Relaxed structures: PbSnS2

Films of PbSnS2 with (10-10) faces were cut to different thicknesses. Each has the bulk's composition, and bare surfaces. Indices refer to the conventional cell of the ordered crystal (R-3m). On the cubic axes of the simpler crystal in which Sn and Pb aren't told apart, (10-10) is of the type {211}. The in-plane lattice was held at the bulk's, and all atoms relaxed.

The (10-10) surface of PbSnS2 (R-3m), 3.6 Å film, relaxed in PBE (VASP):
12
Lattice="4.1924 0 0 0 20.5346 0 0 0 15.4189" pbc="T T F"
Sn 2.096 3.15 5.594
S 0 1.582 6.494
Pb 2.096 12.784 7.024
S 2.096 4.92 7.323
S 2.096 15.307 7.419
Pb 0 6.845 7.709
Sn 0 17.112 7.709
S 2.096 18.917 8
S 2.096 8.769 8.096
Pb 2.096 0.906 8.395
S 0 12.108 8.924
Sn 2.096 10.54 9.824

The (10-10) surface of PbSnS2 (R-3m), 4.8 Å film, relaxed in PBE (VASP):
16
Lattice="4.1924 0 0 0 20.5346 0 0 0 16.6283" pbc="T T F"
S 2.096 18.406 6.506
Pb 2.096 14.073 6.731
Sn 2.096 4.203 6.954
S 2.096 8.838 7.04
S 0 2.524 7.075
S 0 12.374 7.36
Sn 0 17.041 7.485
Pb 0 7.362 7.998
Pb 2.096 20.017 8.63
Sn 2.096 10.338 9.143
S 2.096 15.006 9.268
S 2.096 4.321 9.553
S 0 18.541 9.588
Sn 0 2.642 9.674
Pb 0 13.306 9.897
S 0 8.974 10.122

The (10-10) surface of PbSnS2 (R-3m), 6.0 Å film, relaxed in PBE (VASP):
20
Lattice="4.1924 0 0 0 20.5346 0 0 0 17.8377" pbc="T T F"
S 2.096 9.621 6.209
Sn 2.096 3.103 6.345
Pb 0 7.903 6.313
S 2.096 18.397 6.935
S 2.096 5.292 7.412
S 0 1.922 7.74
Sn 0 17.11 7.872
Pb 2.096 14.125 7.992
S 0 12.385 8.634
Pb 2.096 0 8.919
Sn 2.096 10.267 8.919
S 0 8.149 9.204
Pb 2.096 6.409 9.846
Sn 0 3.425 9.966
S 0 18.612 10.098
S 2.096 15.243 10.425
S 2.096 2.138 10.903
Pb 0 12.631 11.525
Sn 2.096 17.432 11.492
S 2.096 10.914 11.628

The (10-10) surface of PbSnS2 (R-3m), 7.3 Å film, relaxed in PBE (VASP):
24
Lattice="4.1924 0 0 0 20.5346 0 0 0 19.0471" pbc="T T F"
S 2.096 18.359 6.29
S 2.096 8.64 6.521
Sn 2.096 3.872 6.89
Pb 2.096 14.074 7.197
Pb 0 7.134 7.344
Sn 0 17.162 7.323
S 0 2.363 7.425
S 0 12.514 7.992
Pb 2.096 20.454 8.295
Sn 2.096 10.214 8.706
S 2.096 5.031 9.285
S 0 18.871 9.381
S 2.096 15.354 9.666
S 0 8.659 9.762
Sn 0 3.476 10.342
Pb 0 13.77 10.752
S 2.096 1.176 11.055
S 2.096 11.327 11.622
Pb 2.096 6.556 11.704
Sn 2.096 17.063 11.724
Pb 0 20.15 11.85
Sn 0 9.818 12.158
S 0 5.05 12.526
S 0 15.865 12.757
